Relaxed structures: AgCd2GaSe4

Biaxial strain was applied to AgCd2GaSe4 in the (010) plane. Positive strain is tensile. Indices refer to the conventional cell of the ordered crystal (Cm). The atoms and the rest of the lattice relaxed, so that the only stress is the imposed one.

AgCd2GaSe4 (Cm), relaxed in r2SCAN (VASP):
{"group": "Cm", "cell": {"a": 15.44, "b": 4.196, "c": 7.409, "beta": 116.06}, "sites": [["Ag", "2a", 0.4969, 0.5, 0.9962], ["Cd", "2a", 0.2441, 0, 0.56], ["Cd", "2a", 0.2649, 0.5, 0.1077], ["Ga", "2a", 0.004, 0.5, 0.5333], ["Se", "2a", 0.1805, 0.5, 0.6942], ["Se", "2a", 0.1863, 0, 0.1766], ["Se", "2a", 0.4342, 0, 0.7617], ["Se", "2a", 0.458, 0.5, 0.3171]]}

AgCd2GaSe4 (Cm), relaxed in PBEsol (VASP):
{"group": "Cm", "cell": {"a": 15.337, "b": 4.18, "c": 7.31, "beta": 116.11}, "sites": [["Ag", "2a", 0.4969, 0.5, 0.9932], ["Cd", "2a", 0.2438, 0, 0.5614], ["Cd", "2a", 0.2655, 0.5, 0.1109], ["Ga", "2a", 0.0037, 0.5, 0.5321], ["Se", "2a", 0.1817, 0.5, 0.696], ["Se", "2a", 0.1849, 0, 0.1746], ["Se", "2a", 0.4342, 0, 0.7662], ["Se", "2a", 0.4581, 0.5, 0.3122]]}

AgCd2GaSe4 (Cm), relaxed in BLYP (SIESTA):
{"group": "Cm", "cell": {"a": 15.999, "b": 4.36, "c": 7.673, "beta": 116.23}, "sites": [["Ag", "2a", 0.4987, 0.5, 0.9915], ["Cd", "2a", 0.2443, 0, 0.5646], ["Cd", "2a", 0.2628, 0.5, 0.1111], ["Ga", "2a", 0.0033, 0.5, 0.5294], ["Se", "2a", 0.1814, 0.5, 0.6961], ["Se", "2a", 0.1878, 0, 0.1827], ["Se", "2a", 0.4344, 0, 0.7605], ["Se", "2a", 0.4563, 0.5, 0.3107]]}

AgCd2GaSe4 (Cm), -1% biaxial strain in the (010) plane, relaxed in r2SCAN (VASP):
{"group": "Cm", "cell": {"a": 15.286, "b": 4.244, "c": 7.335, "beta": 116.06}, "sites": [["Ag", "2a", 0.4949, 0.5, 0.996], ["Cd", "2a", 0.2434, 0, 0.5574], ["Cd", "2a", 0.2649, 0.5, 0.1069], ["Ga", "2a", 0.0044, 0.5, 0.5354], ["Se", "2a", 0.1818, 0.5, 0.6916], ["Se", "2a", 0.1863, 0, 0.1715], ["Se", "2a", 0.4346, 0, 0.7665], ["Se", "2a", 0.4586, 0.5, 0.3215]]}

AgCd2GaSe4 (Cm), -1% biaxial strain in the (010) plane, relaxed in PBEsol (VASP):
{"group": "Cm", "cell": {"a": 15.183, "b": 4.228, "c": 7.237, "beta": 116.12}, "sites": [["Ag", "2a", 0.0052, 0, 0.0076], ["Cd", "2a", 0.2342, 0, 0.889], ["Cd", "2a", 0.2572, 0.5, 0.4417], ["Ga", "2a", 0.4958, 0, 0.4656], ["Se", "2a", 0.0408, 0, 0.6828], ["Se", "2a", 0.0657, 0.5, 0.2294], ["Se", "2a", 0.3151, 0.5, 0.831], ["Se", "2a", 0.317, 0, 0.3061]]}

AgCd2GaSe4 (Cm), -1% biaxial strain in the (010) plane, relaxed in BLYP (SIESTA):
{"group": "Cm", "cell": {"a": 15.839, "b": 4.404, "c": 7.597, "beta": 116.23}, "sites": [["Ag", "2a", 0.4971, 0.5, 0.9915], ["Cd", "2a", 0.2438, 0, 0.5626], ["Cd", "2a", 0.2626, 0.5, 0.11], ["Ga", "2a", 0.0035, 0.5, 0.5309], ["Se", "2a", 0.1824, 0.5, 0.6941], ["Se", "2a", 0.1879, 0, 0.1786], ["Se", "2a", 0.4347, 0, 0.7648], ["Se", "2a", 0.4568, 0.5, 0.3141]]}

AgCd2GaSe4 (Cm), +1% biaxial strain in the (010) plane, relaxed in r2SCAN (VASP):
{"group": "Cm", "cell": {"a": 15.595, "b": 4.153, "c": 7.483, "beta": 116.06}, "sites": [["Ag", "2a", 0.0012, 0, 0.0032], ["Cd", "2a", 0.2355, 0, 0.8922], ["Cd", "2a", 0.255, 0.5, 0.4375], ["Ga", "2a", 0.4963, 0, 0.4686], ["Se", "2a", 0.0428, 0, 0.6868], ["Se", "2a", 0.0659, 0.5, 0.2423], ["Se", "2a", 0.3137, 0.5, 0.8186], ["Se", "2a", 0.3207, 0, 0.3041]]}

AgCd2GaSe4 (Cm), +1% biaxial strain in the (010) plane, relaxed in PBEsol (VASP):
{"group": "Cm", "cell": {"a": 15.49, "b": 4.135, "c": 7.383, "beta": 116.12}, "sites": [["Ag", "2a", 0.4987, 0.5, 0.9945], ["Cd", "2a", 0.245, 0, 0.5639], ["Cd", "2a", 0.2651, 0.5, 0.1105], ["Ga", "2a", 0.0034, 0.5, 0.5302], ["Se", "2a", 0.1805, 0.5, 0.6976], ["Se", "2a", 0.1849, 0, 0.1794], ["Se", "2a", 0.4342, 0, 0.7624], ["Se", "2a", 0.4571, 0.5, 0.3081]]}

AgCd2GaSe4 (Cm), +1% biaxial strain in the (010) plane, relaxed in BLYP (SIESTA):
{"group": "Cm", "cell": {"a": 16.159, "b": 4.322, "c": 7.75, "beta": 116.23}, "sites": [["Ag", "2a", 0.4995, 0.5, 0.0082], ["Cd", "2a", 0.2373, 0, 0.8883], ["Cd", "2a", 0.2552, 0.5, 0.4338], ["Ga", "2a", 0.497, 0, 0.4718], ["Se", "2a", 0.0444, 0, 0.692], ["Se", "2a", 0.0659, 0.5, 0.243], ["Se", "2a", 0.3121, 0.5, 0.8135], ["Se", "2a", 0.3196, 0, 0.3027]]}

AgCd2GaSe4 (Cm), +2% biaxial strain in the (010) plane, relaxed in r2SCAN (VASP):
{"group": "Cm", "cell": {"a": 15.75, "b": 4.113, "c": 7.557, "beta": 116.06}, "sites": [["Ag", "2a", 0.4992, 0.5, 0.0028], ["Cd", "2a", 0.2358, 0, 0.8924], ["Cd", "2a", 0.2543, 0.5, 0.4352], ["Ga", "2a", 0.4968, 0, 0.4704], ["Se", "2a", 0.0435, 0, 0.6899], ["Se", "2a", 0.0661, 0.5, 0.2456], ["Se", "2a", 0.3136, 0.5, 0.8142], ["Se", "2a", 0.3218, 0, 0.3027]]}

AgCd2GaSe4 (Cm), +2% biaxial strain in the (010) plane, relaxed in PBEsol (VASP):
{"group": "Cm", "cell": {"a": 15.643, "b": 4.093, "c": 7.456, "beta": 116.12}, "sites": [["Ag", "2a", 0.4995, 0.5, 0.0039], ["Cd", "2a", 0.2354, 0, 0.8904], ["Cd", "2a", 0.254, 0.5, 0.4341], ["Ga", "2a", 0.4969, 0, 0.4713], ["Se", "2a", 0.0438, 0, 0.6952], ["Se", "2a", 0.0657, 0.5, 0.2407], ["Se", "2a", 0.3151, 0.5, 0.8164], ["Se", "2a", 0.3206, 0, 0.3014]]}

AgCd2GaSe4 (Cm), +2% biaxial strain in the (010) plane, relaxed in BLYP (SIESTA):
{"group": "Cm", "cell": {"a": 16.319, "b": 4.285, "c": 7.827, "beta": 116.23}, "sites": [["Ag", "2a", 0.4981, 0.5, 0.0083], ["Cd", "2a", 0.2372, 0, 0.8875], ["Cd", "2a", 0.2549, 0.5, 0.4326], ["Ga", "2a", 0.4972, 0, 0.4726], ["Se", "2a", 0.0448, 0, 0.6941], ["Se", "2a", 0.0663, 0.5, 0.2465], ["Se", "2a", 0.3123, 0.5, 0.8105], ["Se", "2a", 0.3204, 0, 0.3013]]}

AgCd2GaSe4 (Cm), +2% biaxial strain in the (010) plane, other dimensions held, relaxed in r2SCAN (VASP):
{"group": "Cm", "cell": {"a": 15.75, "b": 4.196, "c": 7.557, "beta": 116.06}, "sites": [["Ag", "2a", 0.0003, 0, 0.995], ["Cd", "2a", 0.2456, 0, 0.5653], ["Cd", "2a", 0.2631, 0.5, 0.1084], ["Ga", "2a", 0.0031, 0.5, 0.5294], ["Se", "2a", 0.1786, 0.5, 0.6951], ["Se", "2a", 0.1872, 0, 0.1848], ["Se", "2a", 0.4347, 0, 0.7567], ["Se", "2a", 0.4563, 0.5, 0.312]]}

AgCd2GaSe4 (Cm), +2% biaxial strain in the (010) plane, other dimensions held, relaxed in PBEsol (VASP):
{"group": "Cm", "cell": {"a": 15.643, "b": 4.18, "c": 7.456, "beta": 116.12}, "sites": [["Ag", "2a", 0.0002, 0, 0.0057], ["Cd", "2a", 0.2369, 0, 0.8905], ["Cd", "2a", 0.2538, 0.5, 0.4334], ["Ga", "2a", 0.497, 0, 0.4716], ["Se", "2a", 0.0442, 0, 0.6932], ["Se", "2a", 0.0645, 0.5, 0.2375], ["Se", "2a", 0.3144, 0.5, 0.8174], ["Se", "2a", 0.32, 0, 0.304]]}

AgCd2GaSe4 (Cm), +2% biaxial strain in the (010) plane, other dimensions held, relaxed in BLYP (SIESTA):
{"group": "Cm", "cell": {"a": 16.319, "b": 4.361, "c": 7.827, "beta": 116.23}, "sites": [["Ag", "2a", 0.4987, 0.5, 0.0099], ["Cd", "2a", 0.238, 0, 0.8868], ["Cd", "2a", 0.255, 0.5, 0.4327], ["Ga", "2a", 0.4972, 0, 0.4724], ["Se", "2a", 0.045, 0, 0.6925], ["Se", "2a", 0.0656, 0.5, 0.244], ["Se", "2a", 0.3118, 0.5, 0.8117], ["Se", "2a", 0.3199, 0, 0.3032]]}
